Relaxed structures: Zn5S4Se

In Zn5S4Se, every Zn atom was replaced by Mg or Hg. Each began in the structure of Zn5S4Se, and the atoms and the lattice relaxed within its symmetry.

Zn5S4Se (R3m), relaxed in vdW-DF-cx (SIESTA):
{"group": "R3m", "cell": {"a": 3.84, "c": 47.147}, "sites": [["S", "3a", 0, 0, 0.2173], ["S", "3a", 0, 0, 0.4851], ["S", "3a", 0, 0, 0.6812], ["S", "3a", 0, 0, 0.9492], ["Se", "3a", 0, 0, 0.084], ["Zn", "3a", 0, 0, 0.136], ["Zn", "3a", 0, 0, 0.2667], ["Zn", "3a", 0, 0, 0.5347], ["Zn", "3a", 0, 0, 0.7304], ["Zn", "3a", 0, 0, 0.9986]]}

Mg5S4Se (R3m), relaxed in PBEsol (VASP):
{"group": "R3m", "cell": {"a": 4.044, "c": 49.167}, "sites": [["Mg", "3a", 0, 0, 0.0009], ["Mg", "3a", 0, 0, 0.2691], ["Mg", "3a", 0, 0, 0.4655], ["Mg", "3a", 0, 0, 0.7332], ["Mg", "3a", 0, 0, 0.8639], ["S", "3a", 0, 0, 0.0508], ["S", "3a", 0, 0, 0.3188], ["S", "3a", 0, 0, 0.5152], ["S", "3a", 0, 0, 0.7831], ["Se", "3a", 0, 0, 0.9162]]}

Mg5S4Se (R3m), relaxed in vdW-DF-cx (SIESTA):
{"group": "R3m", "cell": {"a": 4.097, "c": 49.763}, "sites": [["Mg", "3a", 0, 0, 0.0008], ["Mg", "3a", 0, 0, 0.2689], ["Mg", "3a", 0, 0, 0.4656], ["Mg", "3a", 0, 0, 0.7332], ["Mg", "3a", 0, 0, 0.8641], ["S", "3a", 0, 0, 0.0507], ["S", "3a", 0, 0, 0.3187], ["S", "3a", 0, 0, 0.5153], ["S", "3a", 0, 0, 0.7831], ["Se", "3a", 0, 0, 0.9163]]}

Hg5S4Se (R3m), relaxed in vdW-DF-cx (SIESTA):
{"group": "R3m", "cell": {"a": 4.2, "c": 50.961}, "sites": [["Hg", "3a", 0, 0, 0.0009], ["Hg", "3a", 0, 0, 0.269], ["Hg", "3a", 0, 0, 0.4652], ["Hg", "3a", 0, 0, 0.7332], ["Hg", "3a", 0, 0, 0.8639], ["S", "3a", 0, 0, 0.051], ["S", "3a", 0, 0, 0.3188], ["S", "3a", 0, 0, 0.5154], ["S", "3a", 0, 0, 0.7833], ["Se", "3a", 0, 0, 0.9161]]}
